Relaxed structures: B3AlP4

One point defect at a time was put into B3AlP4: P vacancy (next to 2 B); P-on-B antisite (site 2 of 2). The perfect cell has 32 atoms. Its lattice was held, and the atoms relaxed.

A neutral P vacancy (next to 2 B) in B3AlP4 (P-4m2), 32-atom cell, spin-polarized, relaxed in PBEsol (VASP):
{"group": "Imm2", "cell": {"a": 6.646, "b": 6.646, "c": 19.564}, "sites": [["Al", "4d", 0, 0.1971, 0.7423], ["Al", "4d", 0, 0.2407, 0.2529], ["B", "4c", 0.1947, 0.5, 0.1062], ["B", "4c", 0.2463, 0.5, 0.8871], ["B", "4c", 0.2477, 0.5, 0.6147], ["B", "4c", 0.2479, 0.5, 0.3863], ["B", "4d", 0, 0.2447, 0.9992], ["B", "4d", 0, 0.2467, 0.5017], ["P", "2a", 0, 0, 0.169], ["P", "2a", 0, 0, 0.4435], ["P", "2a", 0, 0, 0.9416], ["P", "2b", 0, 0.5, 0.1772], ["P", "2b", 0, 0.5, 0.445], ["P", "2b", 0, 0.5, 0.6727], ["P", "2b", 0, 0.5, 0.9452], ["P", "8e", 0.2408, 0.2507, 0.831], ["P", "8e", 0.2466, 0.2491, 0.0579]]}

A neutral P-on-B antisite (site 2 of 2) in B3AlP4 (P-4m2), 32-atom cell, relaxed in PBEsol (VASP):
{"group": "I-4m2", "cell": {"a": 6.646, "c": 19.564}, "sites": [["Al", "2a", 0, 0, 0], ["Al", "2b", 0, 0, 0.5], ["Al", "4f", 0, 0.5, 0.0022], ["B", "2d", 0, 0.5, 0.75], ["B", "4e", 0, 0, 0.2481], ["B", "16j", 0.2462, 0.2523, 0.8642], ["P", "2c", 0, 0.5, 0.25], ["P", "8i", 0, 0.2235, 0.3112], ["P", "8i", 0, 0.2492, 0.0818], ["P", "8i", 0, 0.2517, 0.8065], ["P", "8i", 0, 0.2531, 0.5793]]}
